Crystal record: Ti2Fe4SnC (P4/mmm)

This crystal was built from TiFe2Sn (Fm-3m) by replacing 50% of the Sn by C in an ordered pattern.

How was it computed?
Our DFT code relaxed the cell in LDA, with our DFT code's soft PAW datasets, plane waves to 420 eV, Gaussian smearing of 0.1 eV. That geometry also served for r2SCAN (VASP). A copy was also relaxed with the machine-learned potential SevenNet-l3i5.

Computing times, on virtual CPUs of a shared Intel Xeon (Granite Rapids) server
Method | k-points | One run
LDA (our DFT code) | 9×9×7 | 52 s on 1 CPU
r2SCAN (VASP) | 9×9×7 | not given
SevenNet-l3i5 | n/a | under 1 s on 1 CPU
One run is the wall time to compute the 8-atom cell from scratch, at fixed geometry with those k-points, plus any analysis of its bands, orbitals and charges, which differs between methods.

The density of states is a broadened average over interpolated bands, and can be 20% or more from the value at the Fermi level itself. The properties listed below are for a state with no moment on Fe. The formation energy's elemental references include diamond-cubic C.

Where are the atoms?
{"space_group": "P4/mmm (No. 123)", "abc_angstrom": [3.937, 3.937, 5.735], "angles": [90, 90, 90], "sites": [["Ti", "1a", 0, 0, 0], ["Ti", "1d", 0.5, 0.5, 0.5], ["Fe", "4i", 0, 0.5, 0.2759], ["C", "1b", 0, 0, 0.5], ["Sn", "1c", 0.5, 0.5, 0]]}

What does the calculation predict?
Property | LDA | SevenNet-l3i5 | r2SCAN
Formation energy (eV/atom) | 0.074 | 0.126 | n/a
Volume per atom (Å³) | 11.11 | 12.09 | n/a
Density of states at E_F (states/eV per atom) | 0.23 | n/a | 0.10
Highest phonon at Γ (cm⁻¹) | 370 | 295 | n/a

It has no band gap in LDA, and the states at the Fermi level are mainly Fe d. Local-orbital PBE in the program SIESTA disagrees on the formation energy, giving 0.304 eV/atom.

What is known of its stability?
At 0 K, LDA finds it unstable against strain. In LDA it is unstable against its elements.